Crystal record: WTi3S4Se4 (R3m)

This crystal was derived from WSn3S4Se4 (R3m; itself made from SnS2 by substitution) by replacing Sn by Ti.

r2SCAN: meta-GGA DFT (VASP), gave the structure
PBEsol: plane-wave DFT (GPAW), relaxed for itself
SevenNet-l3i5: machine-learned potential, relaxed for itself
AM05: plane-wave DFT (ABINIT), at the r2SCAN geometry

Computing times, on virtual CPUs of a shared Intel Xeon server
Method | k-points | One run
r2SCAN (VASP) | 6×6×6 | not given
PBEsol (GPAW) | 6×6×6 | 2.3 min on 4 CPUs
AM05 (ABINIT) | 6×6×6 | not given
HSE06 (VASP) | 3×3×3 | not given
SevenNet-l3i5 | n/a | under 1 s on 1 CPU
One run is the wall time to compute the 12-atom cell from scratch, at fixed geometry with those k-points, plus any analysis of its bands, orbitals and charges, which differs between methods.

The formation energy's elemental references include the S8 molecule. Optical values are for the mean permittivity over polarisations, from direct transitions, broadened by 0.1 eV or more, and lack excitons, local fields and phonons. They have a k-mesh of their own (8×8×8), which can leave them a few per cent off. Free electrons have Gaussian fillings of 0.2 eV here, and an assumed damping of 0.1 eV. In tests on known metals, the reflectance of orange or red light was typically 5 points off, but up to 30 in coloured ones such as copper and gold. In tests on known crystals, the index and extinction at 193 nm were typically 0.1 off, and at times 0.6. The density of states is a broadened average over interpolated bands, and can be 20% or more from the value at the Fermi level itself.

Property | Method and value
Formation energy (eV/atom) | r2SCAN gives −1.136, PBEsol gives −1.023, SevenNet-l3i5 gives −0.996
Volume per atom (Å³) | r2SCAN gives 20.71, PBEsol gives 19.39, SevenNet-l3i5 gives 20.99
Reflectance at 589 nm (%) | r2SCAN gives 33.2, PBEsol gives 34.3
Refractive index at 589 nm | r2SCAN gives 2.43, PBEsol gives 2.42
Extinction coefficient at 193 nm | r2SCAN gives 1.80, PBEsol gives 1.82
Bulk modulus (GPa) | SevenNet-l3i5 gives 40
Density of states within 0.4 eV of E_F (states/eV per atom) | r2SCAN gives 0.42, PBEsol gives 0.46, AM05 gives 0.47

It has no band gap in r2SCAN, and the states at the Fermi level are mainly Ti d and W d.

At 0 K, SevenNet-l3i5 finds no imaginary vibration at the zone centre.

data_WTi3S4Se4
_symmetry_space_group_name_H-M 'R3m'
_symmetry_Int_Tables_number 160
_cell_length_a 7.147
_cell_length_b 7.147
_cell_length_c 16.851
_cell_angle_alpha 90
_cell_angle_beta 90
_cell_angle_gamma 120
loop_
_atom_site_label
_atom_site_fract_x
_atom_site_fract_y
_atom_site_fract_z
S1 0.1717 0.3435 0.2082
S2 0 0 0.3777
Se1 0.3275 0.1638 0.0404
Se2 0 0 0.877
Ti1 0.0116 0.5058 0.1262
W1 0 0 0.6209